Relaxed structures: Al2CO

In Al2CO, one C atom in 8 was replaced by N, Si or Ge. All runs used one cell of 32 atoms, in which the atoms and the lattice relaxed.

Al2CO (P-4m2), relaxed in N12 (VASP):
{"group": "P-4m2", "cell": {"a": 3.253, "c": 4.049}, "sites": [["Al", "2g", 0, 0.5, 0.7586], ["C", "1a", 0, 0, 0], ["O", "1c", 0.5, 0.5, 0.5]]}

N substituting for C in Al2CO (P-4m2), 1 in 8, spin-polarized, relaxed in r2SCAN (our DFT code):
{"group": "I-42m", "cell": {"a": 9.159, "c": 8.42}, "sites": [["Al", "8i", 0.1237, 0.1237, 0.8772], ["Al", "8i", 0.1264, 0.1264, 0.3824], ["Al", "16j", 0.1242, 0.3747, 0.1212], ["C", "2b", 0, 0, 0.5], ["C", "4c", 0, 0.5, 0], ["C", "8i", 0.2467, 0.2467, 0.001], ["N", "2a", 0, 0, 0], ["O", "16j", 0.0004, 0.2456, 0.2486]]}

N substituting for C in Al2CO (P-4m2), 1 in 8, spin-polarized, relaxed in PBEsol (our DFT code):
{"group": "I-42m", "cell": {"a": 9.197, "c": 8.385}, "sites": [["Al", "8i", 0.1236, 0.1236, 0.8768], ["Al", "8i", 0.1266, 0.1266, 0.3823], ["Al", "16j", 0.1243, 0.3747, 0.1216], ["C", "2b", 0, 0, 0.5], ["C", "4c", 0, 0.5, 0], ["C", "8i", 0.2466, 0.2466, 0.001], ["N", "2a", 0, 0, 0], ["O", "16j", 0.0004, 0.2457, 0.2488]]}

N substituting for C in Al2CO (P-4m2), 1 in 8, spin-polarized, relaxed in N12 (VASP):
{"group": "I-42m", "cell": {"a": 9.091, "c": 8.254}, "sites": [["Al", "8i", 0.1234, 0.1234, 0.8765], ["Al", "8i", 0.1269, 0.1269, 0.3823], ["Al", "16j", 0.1244, 0.375, 0.1226], ["C", "2b", 0, 0, 0.5], ["C", "4c", 0, 0.5, 0], ["C", "8i", 0.2464, 0.2464, 0.0014], ["N", "2a", 0, 0, 0], ["O", "16j", 0.0004, 0.2453, 0.2487]]}

N substituting for C in Al2CO (P-4m2), 1 in 8, spin-polarized, relaxed in r2SCAN+D3(BJ)-ATM (our DFT code):
{"group": "I-42m", "cell": {"a": 9.144, "c": 8.384}, "sites": [["Al", "8i", 0.1237, 0.1237, 0.8771], ["Al", "8i", 0.1265, 0.1265, 0.3824], ["Al", "16j", 0.1242, 0.3748, 0.1215], ["C", "2b", 0, 0, 0.5], ["C", "4c", 0, 0.5, 0], ["C", "8i", 0.2467, 0.2467, 0.0011], ["N", "2a", 0, 0, 0], ["O", "16j", 0.0004, 0.2455, 0.2487]]}

Si substituting for C in Al2CO (P-4m2), 1 in 8, relaxed in r2SCAN (our DFT code):
{"group": "I-42m", "cell": {"a": 9.488, "c": 8.245}, "sites": [["Al", "8i", 0.1211, 0.1211, 0.3774], ["Al", "8i", 0.1444, 0.1444, 0.8589], ["Al", "16j", 0.1217, 0.3761, 0.1166], ["C", "2b", 0, 0, 0.5], ["C", "4c", 0, 0.5, 0], ["C", "8i", 0.2427, 0.2427, 0.5031], ["O", "16j", 0.0026, 0.259, 0.7461], ["Si", "2a", 0, 0, 0]]}

Si substituting for C in Al2CO (P-4m2), 1 in 8, relaxed in PBEsol (our DFT code):
{"group": "I-42m", "cell": {"a": 9.55, "c": 8.133}, "sites": [["Al", "8i", 0.1208, 0.1208, 0.3756], ["Al", "8i", 0.1448, 0.1448, 0.8574], ["Al", "16j", 0.1215, 0.376, 0.117], ["C", "2b", 0, 0, 0.5], ["C", "4c", 0, 0.5, 0], ["C", "8i", 0.2423, 0.2423, 0.5035], ["O", "16j", 0.0021, 0.259, 0.7462], ["Si", "2a", 0, 0, 0]]}

Si substituting for C in Al2CO (P-4m2), 1 in 8, relaxed in N12 (VASP):
{"group": "I-42m", "cell": {"a": 9.454, "c": 7.956}, "sites": [["Al", "8i", 0.1203, 0.1203, 0.3728], ["Al", "8i", 0.1453, 0.1453, 0.8552], ["Al", "16j", 0.1209, 0.3755, 0.1174], ["C", "2b", 0, 0, 0.5], ["C", "4c", 0, 0.5, 0], ["C", "8i", 0.2419, 0.2419, 0.5037], ["O", "16j", 0.0023, 0.2594, 0.7464], ["Si", "2a", 0, 0, 0]]}

Si substituting for C in Al2CO (P-4m2), 1 in 8, relaxed in r2SCAN+D3(BJ)-ATM (our DFT code):
{"group": "I-42m", "cell": {"a": 9.476, "c": 8.193}, "sites": [["Al", "8i", 0.1211, 0.1211, 0.3768], ["Al", "8i", 0.1445, 0.1445, 0.8584], ["Al", "16j", 0.1216, 0.3761, 0.1167], ["C", "2b", 0, 0, 0.5], ["C", "4c", 0, 0.5, 0], ["C", "8i", 0.2427, 0.2427, 0.5032], ["O", "16j", 0.0024, 0.259, 0.7461], ["Si", "2a", 0, 0, 0]]}

Si substituting for C in Al2CO (P-4m2), 1 in 8, relaxed in HSE06 (our DFT code):
{"group": "I-42m", "cell": {"a": 9.499, "c": 8.182}, "sites": [["Al", "8i", 0.1211, 0.1211, 0.3766], ["Al", "8i", 0.1445, 0.1445, 0.8578], ["Al", "16j", 0.1215, 0.3761, 0.117], ["C", "2b", 0, 0, 0.5], ["C", "4c", 0, 0.5, 0], ["C", "8i", 0.2427, 0.2427, 0.5032], ["O", "16j", 0.0026, 0.259, 0.7461], ["Si", "2a", 0, 0, 0]]}

Ge substituting for C in Al2CO (P-4m2), 1 in 8, relaxed in r2SCAN (our DFT code):
{"group": "I-42m", "cell": {"a": 9.495, "c": 8.239}, "sites": [["Al", "8i", 0.121, 0.121, 0.3773], ["Al", "8i", 0.1449, 0.1449, 0.8587], ["Al", "16j", 0.1217, 0.3762, 0.1165], ["C", "2b", 0, 0, 0.5], ["C", "4c", 0, 0.5, 0], ["C", "8i", 0.2425, 0.2425, 0.503], ["Ge", "2a", 0, 0, 0], ["O", "16j", 0.0029, 0.2591, 0.7463]]}

Ge substituting for C in Al2CO (P-4m2), 1 in 8, relaxed in PBEsol (our DFT code):
{"group": "I-42m", "cell": {"a": 9.557, "c": 8.131}, "sites": [["Al", "8i", 0.1207, 0.1207, 0.3756], ["Al", "8i", 0.1454, 0.1454, 0.8571], ["Al", "16j", 0.1214, 0.3761, 0.1169], ["C", "2b", 0, 0, 0.5], ["C", "4c", 0, 0.5, 0], ["C", "8i", 0.2421, 0.2421, 0.5037], ["Ge", "2a", 0, 0, 0], ["O", "16j", 0.0024, 0.2592, 0.7463]]}

Ge substituting for C in Al2CO (P-4m2), 1 in 8, relaxed in N12 (VASP):
{"group": "I-42m", "cell": {"a": 9.465, "c": 7.96}, "sites": [["Al", "8i", 0.1202, 0.1202, 0.3731], ["Al", "8i", 0.1462, 0.1462, 0.8543], ["Al", "16j", 0.1207, 0.3755, 0.1173], ["C", "2b", 0, 0, 0.5], ["C", "4c", 0, 0.5, 0], ["C", "8i", 0.2416, 0.2416, 0.504], ["Ge", "2a", 0, 0, 0], ["O", "16j", 0.0024, 0.2598, 0.7463]]}

Ge substituting for C in Al2CO (P-4m2), 1 in 8, relaxed in r2SCAN+D3(BJ)-ATM (our DFT code):
{"group": "I-42m", "cell": {"a": 9.483, "c": 8.187}, "sites": [["Al", "8i", 0.1209, 0.1209, 0.3767], ["Al", "8i", 0.1449, 0.1449, 0.8582], ["Al", "16j", 0.1216, 0.3761, 0.1167], ["C", "2b", 0, 0, 0.5], ["C", "4c", 0, 0.5, 0], ["C", "8i", 0.2424, 0.2424, 0.5031], ["Ge", "2a", 0, 0, 0], ["O", "16j", 0.0027, 0.259, 0.7463]]}

Ge substituting for C in Al2CO (P-4m2), 1 in 8, relaxed in HSE06 (our DFT code):
{"group": "I-42m", "cell": {"a": 9.509, "c": 8.174}, "sites": [["Al", "8i", 0.1209, 0.1209, 0.3765], ["Al", "8i", 0.1452, 0.1452, 0.8573], ["Al", "16j", 0.1215, 0.3761, 0.1169], ["C", "2b", 0, 0, 0.5], ["C", "4c", 0, 0.5, 0], ["C", "8i", 0.2424, 0.2424, 0.5032], ["Ge", "2a", 0, 0, 0], ["O", "16j", 0.0029, 0.2592, 0.7462]]}
